Crystal record: VCrCl6 (R3)

The starting structure is that of CrCl3 (R-3), with 1/2 of the Cr replaced by V in one ordered arrangement.

rev-vdW-DF2: plane-wave DFT (VASP), gave the structure

Computing times, on virtual CPUs of a shared server
Method | k-points | One run
rev-vdW-DF2 (VASP) | 6×6×6 | 2.6 min on 12 CPUs
One run is the wall time to compute the 8-atom cell from scratch, at fixed geometry with those k-points, plus any analysis of its bands, orbitals and charges, which differs between methods.

rev-vdW-DF2 often misses the gap of magnetic compounds like this one. Bulk VCrCl6 was computed with parallel spins. At its relaxed geometry under rev-vdW-DF2, one antiparallel start ends within 15 meV per magnetic atom, so the true order is left open.

The crystal is trigonal (R3). Its primitive cell in extended XYZ format, in Å:
8
Lattice="2.9945 1.7289 5.6861 -2.9945 1.7289 5.6861 0 -3.4578 5.6861" pbc="T T T"
Cl 1.954 -0.11 7.025
Cl 1.048 1.618 10.033
Cl -1.072 -1.637 7.025
Cl 0.878 -1.716 10.033
Cl -1.925 0.098 10.033
Cl -0.882 1.747 7.025
V 0 0 5.688
Cr 0 0 11.372

V has 6 Cl at 2.37 Å; Cr has 6 Cl at 2.34 to 2.35 Å.

Formation energy (eV/atom): rev-vdW-DF2 gives −1.329
Spin moment per atom (μB): rev-vdW-DF2 gives 0.62
Volume per atom (Å³): rev-vdW-DF2 gives 22.08

It has no band gap in rev-vdW-DF2.